Monoclinic SnGe3STe3 from first principles

The starting structure is that of GeTe (R3m), with 1/4 of the Te replaced by S and 1/4 of the Ge replaced by Sn in one ordered arrangement.

The geometry is from PBEsol (GPAW, 550 eV cutoff) under symmetry constraints. Single-point runs followed with the hybrid HSEsol (VASP). Values from the machine-learned potential SevenNet-l3i5 follow a separate relaxation.

Computing times, on virtual CPUs of a shared Intel Xeon server
Method | k-points | One run
PBEsol (GPAW) | 6×3×4 | 1.9 min on 2 CPUs
r2SCAN (VASP) | 6×3×4 | not given
HSE06 (PySCF) | 3×2×3 | not given
HSEsol (VASP) | 3×2×3 | not given
SevenNet-l3i5 | n/a | under 1 s on 1 CPU
One run is the wall time to compute the 8-atom cell from scratch, at fixed geometry with those k-points, plus any analysis of its bands, orbitals and charges, which differs between methods.

Spin-orbit coupling is left out of the properties listed below, though the crystal holds Te. The formation energy's elemental references include the S8 molecule. HSEsol is HSE06's screened hybrid on PBEsol in place of PBE.

data_SnGe3STe3
_symmetry_space_group_name_H-M 'Pm'
_symmetry_Int_Tables_number 6
_cell_length_a 4.283
_cell_length_b 8.22
_cell_length_c 5.912
_cell_angle_alpha 90
_cell_angle_beta 91.25
_cell_angle_gamma 90
loop_
_atom_site_label
_atom_site_fract_x
_atom_site_fract_y
_atom_site_fract_z
S1 0.4148 0 0.0197
Ge1 0.0353 0.2356 0.0067
Ge2 0.4817 0.5 0.5007
Sn1 0.4756 0 0.479
Te1 0.9639 0.2621 0.5252
Te2 0.4613 0.5 0.0207

Sn has 2 S at 2.72 to 3.21 and 4 Te at 3.01 to 3.09 Å.

The polar vibrations of monochalcogenides of Ge, Sn or Pb are sensitive to the pseudopotential, the basis and, with a narrow gap or none, the k-mesh. Under one functional, two programs can differ on them by tens of cm⁻¹, and even on whether the cell is stable, so a difference between methods needn't come from the functional. At 0 K, PBEsol finds no imaginary vibration at the zone centre.

Property | PBEsol | HSEsol | SevenNet-l3i5
Band gap (eV) | 0.07 | 0.23 | n/a
Formation energy (eV/atom) | −0.160 | n/a | −0.157
Volume per atom (Å³) | 26.01 | n/a | 28.50
Bulk modulus (GPa) | 42 | n/a | 29
Shear modulus (GPa) | 28 | n/a | 12
Debye temperature from elasticity (K) | 239 | n/a | 159

The PBEsol gap is so narrow that the bands may be crossed or inverted.